Relaxed structures: Sn5Se6

The amount of In in Sn5Se6 was varied, by putting it in place of one Sn atom (site 3 of 3) in cells of 44 and 11 atoms. In each cell the atoms and the lattice relaxed.

Sn5Se6 (C2/m), relaxed in LDA (VASP):
{"group": "C2/m", "cell": {"a": 7.042, "b": 12.194, "c": 7.086, "beta": 109.13}, "sites": [["Se", "4i", 0.2446, 0, 0.743], ["Se", "8j", 0.2465, 0.1685, 0.2481], ["Sn", "2a", 0, 0, 0], ["Sn", "4g", 0, 0.3328, 0], ["Sn", "4h", 0, 0.1642, 0.5]]}

Sn5Se6 (C2/m), relaxed in HSE06 (our DFT code):
{"group": "C2/m", "cell": {"a": 7.184, "b": 12.389, "c": 7.209, "beta": 108.7}, "sites": [["Se", "4i", 0.2352, 0, 0.7383], ["Se", "8j", 0.2392, 0.1706, 0.2421], ["Sn", "2a", 0, 0, 0], ["Sn", "4g", 0, 0.3308, 0], ["Sn", "4h", 0, 0.1617, 0.5]]}

Sn5Se6 (C2/m), relaxed in rev-vdW-DF2 (CP2K):
{"group": "C2/m", "cell": {"a": 7.281, "b": 12.631, "c": 7.324, "beta": 109.25}, "sites": [["Se", "4i", 0.2426, 0, 0.7425], ["Se", "8j", 0.2451, 0.1683, 0.2468], ["Sn", "2a", 0, 0, 0], ["Sn", "4g", 0, 0.3292, 0], ["Sn", "4h", 0, 0.1621, 0.5]]}

In substituting for Sn (site 3 of 3) in Sn5Se6 (C2/m), 5% In, relaxed in r2SCAN (our DFT code):
{"group": "C2", "cell": {"a": 18.058, "b": 12.476, "c": 13.788, "beta": 128.4}, "sites": [["In", "2a", 0, 0.7897, 0], ["Se", "4c", 0.0579, 0.6296, 0.1746], ["Se", "4c", 0.0615, 0.1248, 0.6794], ["Se", "4c", 0.0616, 0.9467, 0.1841], ["Se", "4c", 0.0631, 0.2969, 0.1894], ["Se", "4c", 0.0655, 0.7954, 0.6932], ["Se", "4c", 0.0661, 0.456, 0.694], ["Se", "4c", 0.1796, 0.7946, 0.0542], ["Se", "4c", 0.1838, 0.9529, 0.5547], ["Se", "4c", 0.1843, 0.294, 0.5541], ["Se", "4c", 0.1847, 0.4566, 0.056], ["Se", "4c", 0.1908, 0.6253, 0.5718], ["Se", "4c", 0.1924, 0.1246, 0.0706], ["Sn", "2a", 0, 0.4643, 0], ["Sn", "2b", 0, 0.2862, 0.5], ["Sn", "2b", 0, 0.9626, 0.5], ["Sn", "4c", 0.1226, 0.295, 0.8732], ["Sn", "4c", 0.124, 0.7916, 0.3731], ["Sn", "4c", 0.1244, 0.6262, 0.8766], ["Sn", "4c", 0.1246, 0.9559, 0.8757], ["Sn", "4c", 0.1247, 0.1266, 0.3754], ["Sn", "4c", 0.1257, 0.4548, 0.3757], ["Sn", "4c", 0.2488, 0.7873, 0.7494], ["Sn", "4c", 0.2495, 0.9638, 0.2481]]}

In substituting for Sn (site 3 of 3) in Sn5Se6 (C2/m), 5% In, relaxed in PBEsol (our DFT code):
{"group": "C2", "cell": {"a": 17.884, "b": 12.353, "c": 13.608, "beta": 128.54}, "sites": [["In", "2a", 0, 0.7899, 0], ["Se", "4c", 0.0603, 0.6292, 0.1785], ["Se", "4c", 0.0614, 0.9502, 0.1845], ["Se", "4c", 0.0623, 0.2949, 0.1874], ["Se", "4c", 0.0631, 0.1249, 0.683], ["Se", "4c", 0.0642, 0.7945, 0.6903], ["Se", "4c", 0.065, 0.4564, 0.691], ["Se", "4c", 0.1819, 0.7941, 0.0574], ["Se", "4c", 0.1853, 0.2942, 0.5569], ["Se", "4c", 0.1854, 0.9544, 0.5581], ["Se", "4c", 0.186, 0.4569, 0.0591], ["Se", "4c", 0.1891, 0.6252, 0.5679], ["Se", "4c", 0.1901, 0.1247, 0.0671], ["Sn", "2a", 0, 0.4624, 0], ["Sn", "2b", 0, 0.2886, 0.5], ["Sn", "2b", 0, 0.9608, 0.5], ["Sn", "4c", 0.1241, 0.293, 0.8741], ["Sn", "4c", 0.1244, 0.1254, 0.3743], ["Sn", "4c", 0.1244, 0.7914, 0.3742], ["Sn", "4c", 0.1246, 0.6258, 0.8758], ["Sn", "4c", 0.1249, 0.9572, 0.8754], ["Sn", "4c", 0.125, 0.4566, 0.3745], ["Sn", "4c", 0.2495, 0.9613, 0.2492], ["Sn", "4c", 0.2497, 0.7889, 0.75]]}

In substituting for Sn (site 3 of 3) in Sn5Se6 (C2/m), 5% In, relaxed in HSE06 (our DFT code):
{"group": "C2", "cell": {"a": 18.046, "b": 12.452, "c": 13.802, "beta": 128.34}, "sites": [["In", "2a", 0, 0.7898, 0], ["Se", "4c", 0.0553, 0.6293, 0.172], ["Se", "4c", 0.061, 0.1246, 0.6775], ["Se", "4c", 0.0612, 0.9452, 0.1839], ["Se", "4c", 0.0632, 0.2981, 0.1898], ["Se", "4c", 0.0667, 0.7951, 0.6956], ["Se", "4c", 0.0676, 0.4572, 0.6972], ["Se", "4c", 0.1783, 0.7942, 0.0525], ["Se", "4c", 0.183, 0.9514, 0.5528], ["Se", "4c", 0.1836, 0.4575, 0.0542], ["Se", "4c", 0.184, 0.2948, 0.553], ["Se", "4c", 0.1919, 0.6253, 0.5742], ["Se", "4c", 0.1947, 0.1245, 0.0721], ["Sn", "2a", 0, 0.4646, 0], ["Sn", "2b", 0, 0.2851, 0.5], ["Sn", "2b", 0, 0.9632, 0.5], ["Sn", "4c", 0.1219, 0.2958, 0.8729], ["Sn", "4c", 0.1239, 0.7913, 0.3729], ["Sn", "4c", 0.1244, 0.955, 0.8757], ["Sn", "4c", 0.1245, 0.1272, 0.3754], ["Sn", "4c", 0.1246, 0.6264, 0.8773], ["Sn", "4c", 0.126, 0.4544, 0.3761], ["Sn", "4c", 0.2485, 0.7868, 0.7491], ["Sn", "4c", 0.2494, 0.9645, 0.2476]]}

In substituting for Sn (site 3 of 3) in Sn5Se6 (C2/m), 5% In, relaxed in rev-vdW-DF2 (CP2K):
{"group": "C2", "cell": {"a": 18.349, "b": 12.674, "c": 13.942, "beta": 128.54}, "sites": [["In", "2a", 0, 0.789, 0], ["Se", "4c", 0.0604, 0.6309, 0.1771], ["Se", "4c", 0.0604, 0.9486, 0.1814], ["Se", "4c", 0.0616, 0.2946, 0.1863], ["Se", "4c", 0.0638, 0.1246, 0.6831], ["Se", "4c", 0.0641, 0.7936, 0.6903], ["Se", "4c", 0.0647, 0.4575, 0.6906], ["Se", "4c", 0.1803, 0.7929, 0.0571], ["Se", "4c", 0.185, 0.293, 0.5558], ["Se", "4c", 0.1851, 0.955, 0.5574], ["Se", "4c", 0.1859, 0.4577, 0.059], ["Se", "4c", 0.1892, 0.6254, 0.568], ["Se", "4c", 0.1907, 0.1247, 0.0673], ["Sn", "2a", 0, 0.4638, 0], ["Sn", "2b", 0, 0.2868, 0.5], ["Sn", "2b", 0, 0.9628, 0.5], ["Sn", "4c", 0.1237, 0.2963, 0.8737], ["Sn", "4c", 0.1243, 0.7935, 0.3733], ["Sn", "4c", 0.1243, 0.1258, 0.3743], ["Sn", "4c", 0.1245, 0.6261, 0.8763], ["Sn", "4c", 0.1245, 0.9542, 0.8754], ["Sn", "4c", 0.1252, 0.4536, 0.3745], ["Sn", "4c", 0.2492, 0.7873, 0.7495], ["Sn", "4c", 0.2498, 0.9635, 0.2489]]}

In substituting for Sn (site 3 of 3) in Sn5Se6 (C2/m), 20% In, relaxed in r2SCAN (our DFT code):
11
Lattice="3.5963 -6.2362 -0.0085 3.5963 6.2362 -0.0085 -2.3626 0 6.7606" pbc="T T T"
Sn 3.596 -6.171 -0.008
Sn 3.596 -2.144 -0.008
Sn 3.596 2.086 -0.008
Se 1.215 -2.22 1.724
Se 1.11 2.108 1.657
Se 4.885 0.066 1.801
In 2.415 -4.168 3.372
Sn 2.415 4.252 3.372
Se -0.055 0.066 4.943
Se 3.615 -2.22 5.02
Se 3.72 2.108 5.086

In substituting for Sn (site 3 of 3) in Sn5Se6 (C2/m), 20% In, relaxed in PBEsol (our DFT code):
11
Lattice="3.544 -6.1542 -0.0187 3.544 6.1542 -0.0187 -2.3477 0 6.6933" pbc="T T T"
Sn 3.544 -6.133 -0.019
Sn 3.544 -2.092 -0.019
Sn 3.544 2.062 -0.019
Se 1.199 -2.135 1.704
Se 4.771 0.056 1.729
Se 1.124 2.07 1.664
In 2.37 -4.121 3.328
Sn 2.37 4.148 3.328
Se -0.03 0.056 4.927
Se 3.541 -2.135 4.952
Se 3.616 2.07 4.991

In substituting for Sn (site 3 of 3) in Sn5Se6 (C2/m), 20% In, relaxed in LDA (VASP):
11
Lattice="3.509 -6.0993 -0.0183 3.509 6.0993 -0.0183 -2.3241 0 6.6417" pbc="T T T"
Sn 3.509 -6.089 -0.018
Sn 3.509 -2.063 -0.018
Sn 3.509 2.041 -0.018
Se 1.194 -2.1 1.697
Se 4.708 0.054 1.71
Se 1.122 2.044 1.661
In 2.347 -4.085 3.303
Sn 2.347 4.1 3.303
Se 3.5 -2.1 4.908
Se -0.014 0.054 4.895
Se 3.572 2.044 4.944

In substituting for Sn (site 3 of 3) in Sn5Se6 (C2/m), 20% In, relaxed in HSE06 (our DFT code):
11
Lattice="3.6023 -6.242 -0.004 3.6023 6.242 -0.004 -2.3581 0 6.7523" pbc="T T T"
Sn 3.602 -6.162 -0.004
Sn 3.602 -2.151 -0.004
Sn 3.602 2.085 -0.004
Se 1.098 2.12 1.644
Se 1.215 -2.246 1.723
Se 4.914 0.07 1.82
In 2.423 -4.171 3.372
Sn 2.423 4.269 3.372
Se -0.068 0.07 4.924
Se 3.631 -2.246 5.022
Se 3.748 2.12 5.1

In substituting for Sn (site 3 of 3) in Sn5Se6 (C2/m), 20% In, relaxed in rev-vdW-DF2 (CP2K):
11
Lattice="3.6398 -6.3181 -0.0227 3.6398 6.3181 -0.0227 -2.4178 0 6.8359" pbc="T T T"
Sn 3.64 -6.28 -0.023
Sn 3.64 -2.186 -0.023
Sn 3.64 2.138 -0.023
Se 1.137 2.112 1.704
Se 1.248 -2.213 1.761
Se 4.903 0.082 1.784
In 2.431 -4.237 3.395
Sn 2.431 4.285 3.395
Se 3.613 -2.213 5.029
Se -0.041 0.082 5.007
Se 3.725 2.112 5.087
